Relaxed structures: TaW3Se7Te

The amount of Mo in TaW3Se7Te was varied, by putting it in place of one W atom (site 1 of 3) in cells of 48 and 24 atoms. In each cell the atoms and the lattice relaxed.

Mo substituting for W (site 1 of 3) in TaW3Se7Te (P3m1), 8.33% Mo, spin-polarized, relaxed in r2SCAN+D3(BJ):
{"group": "P3m1", "cell": {"a": 6.71, "c": 26.394}, "sites": [["Mo", "1a", 0, 0, 0.3775], ["Se", "1a", 0, 0, 0.1968], ["Se", "1a", 0, 0, 0.5611], ["Se", "1a", 0, 0, 0.6856], ["Se", "1b", "1/3", "2/3", 0.3155], ["Se", "1b", "1/3", "2/3", 0.4396], ["Se", "1b", "1/3", "2/3", 0.807], ["Se", "1b", "1/3", "2/3", 0.9316], ["Se", "3d", 0, 0.5, 0.6856], ["Se", "3d", "1/3", "1/6", 0.9316], ["Se", "3d", 0.3333, "1/6", 0.807], ["Se", "3d", 0.3337, 0.1668, 0.4398], ["Se", "3d", 0.3337, 0.1668, 0.3154], ["Se", "3d", 0.5, 0, 0.5611], ["Se", "3d", 0.5, 0, 0.1969], ["Ta", "1b", "1/3", "2/3", 0.134], ["Ta", "3d", 0.3334, 0.1667, 0.1339], ["Te", "1a", 0, 0, 0.0586], ["Te", "3d", 0, 0.5, 0.0586], ["W", "1a", 0, 0, 0.8693], ["W", "1b", "1/3", "2/3", 0.6233], ["W", "3d", 0.3333, 0.1667, 0.6233], ["W", "3d", 0.5, 0, 0.8693], ["W", "3d", 0.5007, 0.0013, 0.3775]]}

Mo substituting for W (site 1 of 3) in TaW3Se7Te (P3m1), 8.33% Mo, spin-polarized, relaxed in rVV10:
{"group": "P3m1", "cell": {"a": 6.821, "c": 26.608}, "sites": [["Mo", "1a", 0, 0, 0.3779], ["Se", "1a", 0, 0, 0.1975], ["Se", "1a", 0, 0, 0.5604], ["Se", "1a", 0, 0, 0.6863], ["Se", "1b", "1/3", "2/3", 0.3152], ["Se", "1b", "1/3", "2/3", 0.4407], ["Se", "1b", "1/3", "2/3", 0.806], ["Se", "1b", "1/3", "2/3", 0.932], ["Se", "3d", 0, 0.5, 0.6863], ["Se", "3d", 0.3333, "1/6", 0.806], ["Se", "3d", 0.3333, "1/6", 0.932], ["Se", "3d", 0.3336, 0.1668, 0.4408], ["Se", "3d", 0.3336, 0.1668, 0.315], ["Se", "3d", 0.5, 0, 0.5604], ["Se", "3d", 0.5, 0, 0.1975], ["Ta", "1b", "1/3", "2/3", 0.1338], ["Ta", "3d", 0.3333, 0.1667, 0.1338], ["Te", "1a", 0, 0, 0.0581], ["Te", "3d", 0, 0.5, 0.0581], ["W", "1a", 0, 0, 0.869], ["W", "1b", "1/3", "2/3", 0.6233], ["W", "3d", 0, 0.5, 0.869], ["W", "3d", 0.3333, 0.1667, 0.6233], ["W", "3d", 0.5007, 0.0014, 0.3779]]}

Mo substituting for W (site 1 of 3) in TaW3Se7Te (P3m1), 16.7% Mo, spin-polarized, relaxed in r2SCAN+D3(BJ):
24
Lattice="3.3555 0 0 -1.6778 2.906 0 0 0 52.7605" pbc="T T T"
Te 0 0 1.559
Ta 1.678 0.969 3.547
Se 0 0 5.207
Se 1.678 0.969 8.323
Mo 0 0 9.958
Se 1.678 0.969 11.596
Se 0 0 14.788
W 1.678 0.969 16.432
Se 0 0 18.075
Se 1.678 0.969 21.278
W 0 0 22.922
Se 1.678 0.969 24.565
Te 0 0 27.918
Ta 1.678 0.969 29.906
Se 0 0 31.566
Se 1.678 0.969 34.699
W 0 0 36.34
Se 1.678 0.969 37.984
Se 0 0 41.188
W 1.678 0.969 42.832
Se 0 0 44.475
Se 1.678 0.969 47.679
W 0 0 49.323
Se 1.678 0.969 50.967

Mo substituting for W (site 1 of 3) in TaW3Se7Te (P3m1), 16.7% Mo, spin-polarized, relaxed in rVV10:
24
Lattice="3.411 0 0 -1.7055 2.9541 0 0 0 53.1904" pbc="T T T"
Te 0 0 1.557
Ta 1.706 0.985 3.571
Se 0 0 5.265
Se 1.706 0.985 8.381
Mo 0 0 10.048
Se 1.706 0.985 11.717
Se 0 0 14.891
W 1.706 0.985 16.567
Se 0 0 18.242
Se 1.706 0.985 21.425
W 0 0 23.101
Se 1.706 0.985 24.777
Te 0 0 28.133
Ta 1.706 0.985 30.147
Se 0 0 31.841
Se 1.706 0.985 34.971
W 0 0 36.645
Se 1.706 0.985 38.321
Se 0 0 41.505
W 1.706 0.985 43.18
Se 0 0 44.855
Se 1.706 0.985 48.04
W 0 0 49.715
Se 1.706 0.985 51.391
